Relaxed structures: Bi2Se3

In Bi2Se3 at 2 GPa, every Bi atom was replaced by In or Sb. Each began in the structure of Bi2Se3, and the atoms and the lattice relaxed at 2 GPa within its symmetry.

Bi2Se3 (R-3m), at 2 GPa, relaxed in SG4 (VASP):
{"group": "R-3m", "cell": {"a": 3.999, "c": 27.338}, "sites": [["Bi", "6c", 0, 0, 0.2893], ["Se", "3b", 0, 0, 0.5], ["Se", "6c", 0, 0, 0.1071]]}

Bi2Se3 (R-3m), at 2 GPa, relaxed in LDA (SIESTA):
{"group": "R-3m", "cell": {"a": 4.083, "c": 26.915}, "sites": [["Bi", "6c", 0, 0, 0.209], ["Se", "3a", 0, 0, 0], ["Se", "6c", 0, 0, 0.3944]]}

In2Se3 (R-3m), at 2 GPa, relaxed in r2SCAN (VASP):
{"group": "R-3m", "cell": {"a": 4.009, "c": 25.857}, "sites": [["In", "6c", 0, 0, 0.2934], ["Se", "3b", 0, 0, 0.5], ["Se", "6c", 0, 0, 0.0976]]}

In2Se3 (R-3m), at 2 GPa, relaxed in PBEsol (VASP):
{"group": "R-3m", "cell": {"a": 3.945, "c": 25.756}, "sites": [["In", "6c", 0, 0, 0.2941], ["Se", "3b", 0, 0, 0.5], ["Se", "6c", 0, 0, 0.1001]]}

In2Se3 (R-3m), at 2 GPa, relaxed in SG4 (VASP):
{"group": "R-3m", "cell": {"a": 3.85, "c": 26.605}, "sites": [["In", "6c", 0, 0, 0.2943], ["Se", "3b", 0, 0, 0.5], ["Se", "6c", 0, 0, 0.1007]]}

In2Se3 (R-3m), at 2 GPa, relaxed in LDA (SIESTA):
{"group": "R-3m", "cell": {"a": 3.955, "c": 25.735}, "sites": [["In", "6c", 0, 0, 0.2954], ["Se", "3b", 0, 0, 0.5], ["Se", "6c", 0, 0, 0.098]]}

Sb2Se3 (R-3m), at 2 GPa, relaxed in r2SCAN (VASP):
{"group": "R-3m", "cell": {"a": 4.116, "c": 25.014}, "sites": [["Sb", "6c", 0, 0, 0.2966], ["Se", "3b", 0, 0, 0.5], ["Se", "6c", 0, 0, 0.1024]]}

Sb2Se3 (R-3m), at 2 GPa, relaxed in PBEsol (VASP):
{"group": "R-3m", "cell": {"a": 4.07, "c": 24.927}, "sites": [["Sb", "6c", 0, 0, 0.204], ["Se", "3a", 0, 0, 0], ["Se", "6c", 0, 0, 0.3962]]}

Sb2Se3 (R-3m), at 2 GPa, relaxed in SG4 (VASP):
{"group": "R-3m", "cell": {"a": 4.046, "c": 24.838}, "sites": [["Sb", "6c", 0, 0, 0.2042], ["Se", "3a", 0, 0, 0], ["Se", "6c", 0, 0, 0.3959]]}

Sb2Se3 (R-3m), at 2 GPa, relaxed in LDA (SIESTA):
{"group": "R-3m", "cell": {"a": 4.108, "c": 24.891}, "sites": [["Sb", "6c", 0, 0, 0.2029], ["Se", "3a", 0, 0, 0], ["Se", "6c", 0, 0, 0.3969]]}
